Relaxed structures: Cu2SnS3

In Cu2SnS3, a fraction x of the S atoms was replaced by Te. Every composition used one cell of 12 atoms with 6 of these sites, and the atoms and the lattice relaxed.

Cu2SnS3 (Cc), relaxed in PBEsol (GPAW):
{"group": "Cc", "cell": {"a": 6.605, "b": 11.435, "c": 6.631, "beta": 109.7}, "sites": [["Cu", "4a", 0.0062, 0.0815, 0.0109], ["Cu", "4a", 0.4963, 0.2514, 0.0111], ["S", "4a", 0.0967, 0.0848, 0.3744], ["S", "4a", 0.1313, 0.2377, 0.8744], ["S", "4a", 0.1372, 0.4082, 0.3954], ["Sn", "4a", 0.4851, 0.0928, 0.4932]]}

Cu2SnTeS2 (Cc), relaxed in r2SCAN (VASP):
{"group": "Cc", "cell": {"a": 6.908, "b": 11.998, "c": 6.913, "beta": 109.36}, "sites": [["Cu", "4a", 0.0389, 0.0797, 0.0212], ["Cu", "4a", 0.4773, 0.2715, 0.0182], ["S", "4a", 0.0991, 0.0826, 0.3728], ["S", "4a", 0.1291, 0.235, 0.8733], ["Sn", "4a", 0.4695, 0.1038, 0.4732], ["Te", "4a", 0.139, 0.402, 0.4005]]}

Cu2SnTe2S (Cc), relaxed in r2SCAN (VASP):
{"group": "Cc", "cell": {"a": 7.179, "b": 12.519, "c": 7.216, "beta": 109.57}, "sites": [["Cu", "4a", 0.4745, 0.4341, 0.4627], ["Cu", "4a", 0.4986, 0.2739, 0.0031], ["S", "4a", 0.4024, 0.4228, 0.1264], ["Sn", "4a", 0.0394, 0.4093, 0.0191], ["Te", "4a", 0.3628, 0.0973, 0.1037], ["Te", "4a", 0.3696, 0.2685, 0.6257]]}

Cu4Sn2Te5S (P1), relaxed in r2SCAN (VASP):
12
Lattice="3.6603 -6.3707 -0.004 3.675 6.3792 0.0069 -2.4478 0.0031 6.949" pbc="T T T"
Te -0.257 1.003 2.575
Te 3.703 3.434 2.584
Te 3.733 -1.216 2.76
Sn 2.361 1.166 3.401
Cu 2.365 -3.237 3.532
Cu 2.487 5.334 3.844
Te 2.489 -3.359 6.068
S -1.414 -1.063 6.098
Te 2.491 1.232 6.23
Cu 1.321 -5.522 6.939
Sn 0.971 -1.141 6.85
Cu 1.24 3.444 6.939

Cu2SnTe3 (Cc), relaxed in PBEsol (GPAW):
{"group": "Cc", "cell": {"a": 7.433, "b": 12.849, "c": 7.447, "beta": 109.52}, "sites": [["Cu", "4a", 0.0081, 0.0825, 0.0118], ["Cu", "4a", 0.492, 0.2526, 0.0096], ["Sn", "4a", 0.4873, 0.0895, 0.4948], ["Te", "4a", 0.0901, 0.0839, 0.3724], ["Te", "4a", 0.1318, 0.2356, 0.8699], ["Te", "4a", 0.1435, 0.4027, 0.4008]]}
